Pb2SnCd2S5 (R3m)

This crystal was derived from Pb2SnHg2S5 (R3m; itself made from PbS by substitution) by replacing Hg by Cd.

VASP relaxed the cell in PBEsol, with PBE PAW potentials (S, Cd, Sn_d, Pb_d), a 450 eV cutoff, Gaussian smearing of 0.02 eV. That geometry also served for all-electron revPBE (FLEUR). A copy was also relaxed with the machine-learned potential PET-MAD-S 1.6.

Computing times, on virtual CPUs of a shared server
Method | k-points | One run
PBEsol (VASP) | 7×7×7 | not given
revPBE (FLEUR) | 7×7×7 | 11 min on 6 CPUs
PET-MAD-S 1.6 | n/a | under 1 s on 1 CPU
One run is the wall time to compute the 10-atom cell from scratch, at fixed geometry with those k-points, plus any analysis of its bands, orbitals and charges, which differs between methods.

Spin-orbit coupling is left out of the properties listed below, though the crystal holds Pb. The formation energy's elemental references include the S8 molecule. In PBEsol, the valence edge lies off the points of symmetry and was only roughly located, which at times puts the hole mass 10% or more off.

The crystal is trigonal (R3m). Its primitive cell in extended XYZ format, in Å:
10
Lattice="-4.0204 0 0 2.0102 -3.4818 0 2.0102 1.1606 16.3071" pbc="T T T"
S 0 0 14.506
S 0 -2.321 11.601
S -2.01 -1.161 8.014
S 0 0 5.121
S 0 -2.321 1.542
Sn 0 -2.321 16.186
Cd 2.01 -1.161 13.037
Cd 0 -2.321 6.562
Pb 0 0 9.8
Pb -2.01 -1.161 3.32

Cd has 6 S at 2.73 to 2.75 Å; Sn has 6 S at 2.86 to 2.87 Å; Pb has 6 S at 2.92 to 2.94 Å.

At 0 K, PET-MAD-S 1.6 finds no imaginary vibration in a supercell of 40 atoms.

Property | Method and value
Band gap (eV) | PBEsol gives 0.54, revPBE gives 0.69
Formation energy (eV/atom) | PBEsol gives −0.515, PET-MAD-S 1.6 gives −0.655
Volume per atom (Å³) | PBEsol gives 22.83, PET-MAD-S 1.6 gives 23.55
Bulk modulus (GPa) | PET-MAD-S 1.6 gives 63
Harmonic-mean hole mass (m_e) | PBEsol gives 0.49

In PBEsol the gap is nearly direct; the valence edge is mainly S p; the conduction edge is mainly S s, Sn p and Pb p.